Relaxed structures: K2AgSb

In K2AgSb, every Ag atom was replaced by Li or Cu. Each began in the structure of K2AgSb, and the atoms and the lattice relaxed within its symmetry.

K2AgSb (Cmcm), relaxed in PBE (GPAW):
{"group": "Cmcm", "cell": {"a": 10.582, "b": 8.336, "c": 6.36}, "sites": [["Ag", "4a", 0, 0, 0], ["K", "8g", 0.1724, 0.3506, 0.25], ["Sb", "4c", 0, 0.2646, 0.75]]}

K2AgSb (Cmcm), relaxed in PBE+U (VASP):
{"group": "Cmcm", "cell": {"a": 10.611, "b": 8.353, "c": 6.375}, "sites": [["Ag", "4a", 0, 0, 0], ["K", "8g", 0.1724, 0.3504, 0.25], ["Sb", "4c", 0, 0.2644, 0.75]]}

K2LiSb (Cmcm), relaxed in PBE+U (VASP):
{"group": "Cmcm", "cell": {"a": 10.627, "b": 8.66, "c": 6.309}, "sites": [["K", "8g", 0.1694, 0.3643, 0.25], ["Li", "4a", 0, 0, 0], ["Sb", "4c", 0, 0.2518, 0.75]]}

K2CuSb (Cmcm), relaxed in PBE (GPAW):
{"group": "Cmcm", "cell": {"a": 10.629, "b": 7.943, "c": 6.302}, "sites": [["Cu", "4a", 0, 0, 0], ["K", "8g", 0.1687, 0.3429, 0.25], ["Sb", "4c", 0, 0.2489, 0.75]]}

K2CuSb (Cmcm), relaxed in PBE+U (VASP):
{"group": "Cmcm", "cell": {"a": 10.631, "b": 8.007, "c": 6.334}, "sites": [["Cu", "4a", 0, 0, 0], ["K", "8g", 0.1683, 0.3455, 0.25], ["Sb", "4c", 0, 0.2473, 0.75]]}
